Crystal record: Al2InB3SbAs5 (Cm)

Al2InB3SbAs5 was derived from InGaSb2 (R3m) by replacing 66.7% of the In by Al in an ordered pattern, then replacing Ga by B, then replacing 83.3% of the Sb by As in an ordered pattern.

Our DFT code relaxed the cell in r2SCAN, with our DFT code's soft PAW datasets, plane waves to 500 eV, Gaussian smearing of 0.1 eV. That geometry also served for the hybrid HSE06 (our DFT code). A copy was also relaxed with PBEsol (our DFT code).

Computing times, on virtual CPUs of a shared Intel Xeon (Granite Rapids) server
Method | k-points | One run
r2SCAN (our DFT code) | 6×6×5 | 4.4 min on 2 CPUs
r2SCAN (VASP) | 6×6×5 | not given
PBEsol (our DFT code) | 6×6×5 | 4.2 min on 1 CPU
HSE06 (our DFT code) | 3×3×3 | 3.3 min on 4 CPUs
One run is the wall time to compute the 12-atom cell from scratch, at fixed geometry with those k-points, plus any analysis of its bands, orbitals and charges, which differs between methods.

data_Al2InB3SbAs5
_symmetry_space_group_name_H-M 'Cm'
_symmetry_Int_Tables_number 8
_cell_length_a 6.566
_cell_length_b 11.388
_cell_length_c 6.726
_cell_angle_alpha 90
_cell_angle_beta 108.93
_cell_angle_gamma 90
loop_
_atom_site_label
_atom_site_fract_x
_atom_site_fract_y
_atom_site_fract_z
B1 0.6833 0 0.0115
B2 0.163 0.1786 0.0104
Al1 0.1666 0.3353 0.5029
In1 0.167 0 0.4875
As1 0.2871 0.1797 0.337
As2 0.7646 0 0.3366
As3 0.2997 0.3347 0.9007
Sb1 0.3022 0 0.9122

Band gap (eV): r2SCAN gives 0.57, HSE06 gives 1.01, PBEsol gives 0.26
Formation energy (eV/atom): r2SCAN gives −0.008, PBEsol gives 0.106
Volume per atom (Å³): r2SCAN gives 19.82, PBEsol gives 19.53
Harmonic-mean electron mass (m_e): r2SCAN gives 0.126

In r2SCAN the gap is direct in this ordered cell; the valence edge is mainly As p; the conduction edge is mainly B s and As s.

At 0 K, the machine-learned potential PET-OMat-S finds no imaginary vibration at the zone centre. Its r2SCAN energy of mixing from Al2InB3Sb6 and Al2InB3As6 in the Cm structure is −37 meV/atom.